Relaxed structures: Nb4AlC2P

Films of Nb4AlC2P with (11-20) faces were cut to different thicknesses. Each has the bulk's composition, and bare surfaces. Indices refer to the conventional cell of the ordered crystal (P-6m2). The in-plane lattice was held at the bulk's, and all atoms relaxed.

The (11-20) surface of Nb4AlC2P (P-6m2), 4.8 Å film, relaxed in r2SCAN:
24
Lattice="12.6944 0 0 0 5.5605 0 0 0 16.1785" pbc="T T F"
P 6.347 1.108 6.161
Nb 4.615 2.896 6.592
Nb 8.079 2.896 6.592
C 3.433 4.658 6.584
C 9.262 4.658 6.584
Nb 2.265 0.797 6.735
Nb 10.43 0.797 6.735
Al 0 2.556 6.73
Nb 4.762 0.078 8.089
Nb 7.932 0.078 8.089
C 3.517 1.898 8.089
C 9.177 1.898 8.089
Nb 2.238 3.698 8.089
P 6.347 3.677 8.089
Nb 10.456 3.698 8.089
Al 0 5.408 8.089
Nb 2.265 0.797 9.444
Nb 10.43 0.797 9.444
Al 0 2.556 9.448
Nb 4.615 2.896 9.587
Nb 8.079 2.896 9.587
C 3.433 4.658 9.595
C 9.262 4.658 9.595
P 6.347 1.108 10.017

The (11-20) surface of Nb4AlC2P (P-6m2), 4.8 Å film, relaxed in PBEsol:
24
Lattice="12.6676 0 0 0 5.508 0 0 0 16.1785" pbc="T T F"
P 6.334 1.073 6.23
Nb 4.594 2.853 6.603
Nb 8.074 2.853 6.603
C 3.414 4.611 6.588
C 9.253 4.611 6.588
Nb 2.269 0.806 6.723
Nb 10.398 0.806 6.723
Al 0 2.559 6.722
Nb 4.744 0.068 8.089
Nb 7.924 0.068 8.089
C 3.49 1.877 8.089
C 9.177 1.877 8.089
P 6.334 3.619 8.089
Nb 2.228 3.672 8.089
Nb 10.44 3.672 8.089
Al 0 5.394 8.089
Nb 2.269 0.806 9.456
Nb 10.398 0.806 9.456
Al 0 2.559 9.456
Nb 4.594 2.853 9.576
Nb 8.074 2.853 9.576
C 3.414 4.611 9.591
C 9.253 4.611 9.591
P 6.334 1.073 9.948

The (11-20) surface of Nb4AlC2P (P-6m2), 6.4 Å film, relaxed in r2SCAN:
32
Lattice="12.6944 0 0 0 5.5605 0 0 0 17.7678" pbc="T T F"
P 6.347 1.118 6.143
Nb 2.314 0.849 6.627
Nb 10.38 0.849 6.627
Nb 4.546 2.853 6.574
Nb 8.149 2.853 6.574
C 3.359 4.618 6.561
C 9.335 4.618 6.561
Al 0 2.455 7.035
Al 0 5.469 7.904
Nb 4.692 0.048 8.048
Nb 8.002 0.048 8.048
P 6.347 3.691 8.024
C 3.448 1.909 8.098
C 9.247 1.909 8.098
Nb 2.234 3.744 8.144
Nb 10.461 3.744 8.144
Nb 2.234 0.964 9.624
Nb 10.461 0.964 9.624
P 6.347 0.911 9.744
Nb 4.692 2.828 9.72
Nb 8.002 2.828 9.72
C 3.448 4.69 9.67
C 9.247 4.69 9.67
Al 0 2.689 9.864
Al 0 5.236 10.733
Nb 2.314 3.629 11.141
Nb 10.38 3.629 11.141
Nb 4.546 0.073 11.194
Nb 8.149 0.073 11.194
C 3.359 1.838 11.207
C 9.335 1.838 11.207
P 6.347 3.898 11.625

The (11-20) surface of Nb4AlC2P (P-6m2), 6.4 Å film, relaxed in PBEsol:
32
Lattice="12.6676 0 0 0 5.508 0 0 0 17.7678" pbc="T T F"
P 6.334 1.09 6.226
Nb 2.277 0.83 6.645
Nb 10.39 0.83 6.645
Nb 4.544 2.831 6.598
Nb 8.123 2.831 6.598
C 3.357 4.581 6.571
C 9.311 4.581 6.571
Al 0 2.484 6.972
Al 0 5.43 7.946
P 6.334 3.65 8.033
Nb 4.672 0.05 8.055
Nb 7.996 0.05 8.055
C 3.429 1.88 8.096
C 9.239 1.88 8.096
Nb 2.235 3.698 8.142
Nb 10.433 3.698 8.142
Nb 2.235 0.944 9.625
Nb 10.433 0.944 9.625
P 6.334 0.896 9.734
Nb 4.672 2.804 9.712
Nb 7.996 2.804 9.712
C 3.429 4.634 9.672
C 9.239 4.634 9.672
Al 0 2.676 9.822
Al 0 5.238 10.796
Nb 2.277 3.584 11.123
Nb 10.39 3.584 11.123
Nb 4.544 0.077 11.17
Nb 8.123 0.077 11.17
C 3.357 1.827 11.197
C 9.311 1.827 11.197
P 6.334 3.844 11.541

The (11-20) surface of Nb4AlC2P (P-6m2), 7.9 Å film, relaxed in r2SCAN:
40
Lattice="12.6944 0 0 0 5.5605 0 0 0 19.3571" pbc="T T F"
P 6.347 1.114 6.15
C 3.326 4.622 6.542
C 9.368 4.622 6.542
Nb 4.569 2.866 6.583
Nb 8.125 2.866 6.583
Nb 2.186 0.78 6.676
Nb 10.508 0.78 6.676
Al 0 2.539 6.893
Nb 4.666 0.047 7.993
Nb 8.029 0.047 7.993
C 3.431 1.88 8.044
C 9.263 1.88 8.044
P 6.347 3.717 7.974
Nb 2.231 3.708 8.126
Nb 10.463 3.708 8.126
Al 0 5.52 8.179
Nb 2.293 0.94 9.679
P 6.347 0.926 9.679
Nb 10.401 0.94 9.679
Al 0 2.765 9.679
Nb 4.648 2.806 9.679
Nb 8.046 2.806 9.679
C 3.448 4.683 9.679
C 9.247 4.683 9.679
Nb 2.231 3.708 11.231
Nb 10.463 3.708 11.231
Al 0 5.52 11.178
C 3.431 1.88 11.313
C 9.263 1.88 11.313
Nb 4.666 0.047 11.365
Nb 8.029 0.047 11.365
P 6.347 3.717 11.383
Al 0 2.539 12.464
Nb 2.186 0.78 12.681
Nb 10.508 0.78 12.681
Nb 4.569 2.866 12.774
Nb 8.125 2.866 12.774
C 3.326 4.622 12.815
C 9.368 4.622 12.815
P 6.347 1.114 13.207

The (11-20) surface of Nb4AlC2P (P-6m2), 7.9 Å film, relaxed in PBEsol:
40
Lattice="12.6676 0 0 0 5.508 0 0 0 19.3571" pbc="T T F"
P 6.334 1.088 6.242
Nb 4.557 2.833 6.606
Nb 8.111 2.833 6.606
C 3.324 4.585 6.564
C 9.344 4.585 6.564
Nb 2.19 0.789 6.686
Nb 10.478 0.789 6.686
Al 0 2.54 6.89
Nb 4.651 0.042 8.023
Nb 8.016 0.042 8.023
P 6.334 3.669 7.996
C 3.414 1.856 8.062
C 9.253 1.856 8.062
Nb 2.23 3.676 8.137
Nb 10.437 3.676 8.137
Al 0 5.463 8.157
Nb 2.273 0.932 9.679
P 6.334 0.912 9.679
Nb 10.394 0.932 9.679
Al 0 2.752 9.679
Nb 4.63 2.773 9.679
Nb 8.037 2.773 9.679
C 3.428 4.634 9.679
C 9.24 4.634 9.679
Nb 2.23 3.676 11.22
Nb 10.437 3.676 11.22
Al 0 5.463 11.2
Nb 4.651 0.042 11.334
Nb 8.016 0.042 11.334
C 3.414 1.856 11.295
C 9.253 1.856 11.295
P 6.334 3.669 11.361
Al 0 2.54 12.467
Nb 2.19 0.789 12.671
Nb 10.478 0.789 12.671
Nb 4.557 2.833 12.751
Nb 8.111 2.833 12.751
C 3.324 4.585 12.793
C 9.344 4.585 12.793
P 6.334 1.088 13.115

The (11-20) surface of Nb4AlC2P (P-6m2), 7.9 Å film, relaxed in r2SCAN+SOC:
40
Lattice="12.6892 0 0 0 5.5625 0 0 0 19.3571" pbc="T T F"
P 6.345 1.113 6.15
C 3.325 4.623 6.541
C 9.364 4.623 6.541
Nb 4.567 2.867 6.583
Nb 8.123 2.867 6.583
Nb 2.184 0.779 6.676
Nb 10.505 0.779 6.676
Al 0 2.538 6.89
Nb 4.664 0.048 7.991
Nb 8.025 0.048 7.991
C 3.429 1.881 8.043
C 9.261 1.881 8.043
P 6.345 3.719 7.974
Nb 2.228 3.71 8.125
Nb 10.461 3.71 8.125
Al 0 5.525 8.183
Nb 2.294 0.94 9.679
P 6.345 0.927 9.679
Nb 10.396 0.94 9.679
Al 0 2.763 9.679
Nb 4.646 2.808 9.679
Nb 8.043 2.808 9.679
C 3.447 4.685 9.679
C 9.243 4.685 9.679
Nb 2.228 3.71 11.232
Nb 10.461 3.71 11.232
Al 0 5.525 11.174
C 3.429 1.881 11.314
C 9.261 1.881 11.314
Nb 4.664 0.048 11.366
Nb 8.025 0.048 11.366
P 6.345 3.719 11.383
Al 0 2.538 12.467
Nb 2.184 0.779 12.681
Nb 10.505 0.779 12.681
Nb 4.567 2.867 12.774
Nb 8.123 2.867 12.774
C 3.325 4.623 12.816
C 9.364 4.623 12.816
P 6.345 1.113 13.207
